Relaxed structures: HfSi

Biaxial strain was applied to HfSi in the (100) plane. Positive strain is tensile. The atoms and the rest of the lattice relaxed, so that the only stress is the imposed one.

HfSi (Pnma), -1.2% biaxial strain in the (100) plane, relaxed in PBEsol (GPAW):
{"group": "Pnma", "cell": {"a": 6.912, "b": 3.721, "c": 5.148}, "sites": [["Hf", "4c", 0.1771, 0.25, 0.126], ["Si", "4c", 0.0427, 0.25, 0.641]]}

HfSi (Pnma), +1.2% biaxial strain in the (100) plane, relaxed in PBEsol (GPAW):
{"group": "Pnma", "cell": {"a": 6.773, "b": 3.811, "c": 5.273}, "sites": [["Hf", "4c", 0.1743, 0.25, 0.1267], ["Si", "4c", 0.0434, 0.25, 0.6397]]}

HfSi (Pnma), +2.4% biaxial strain in the (100) plane, relaxed in PBEsol (GPAW):
{"group": "Pnma", "cell": {"a": 6.709, "b": 3.856, "c": 5.335}, "sites": [["Hf", "4c", 0.173, 0.25, 0.1272], ["Si", "4c", 0.0437, 0.25, 0.6393]]}

HfSi (Pnma), +2.4% biaxial strain in the (100) plane, other dimensions held, relaxed in PBEsol (GPAW):
{"group": "Pnma", "cell": {"a": 6.84, "b": 3.856, "c": 5.335}, "sites": [["Hf", "4c", 0.1745, 0.25, 0.1271], ["Si", "4c", 0.0435, 0.25, 0.6403]]}
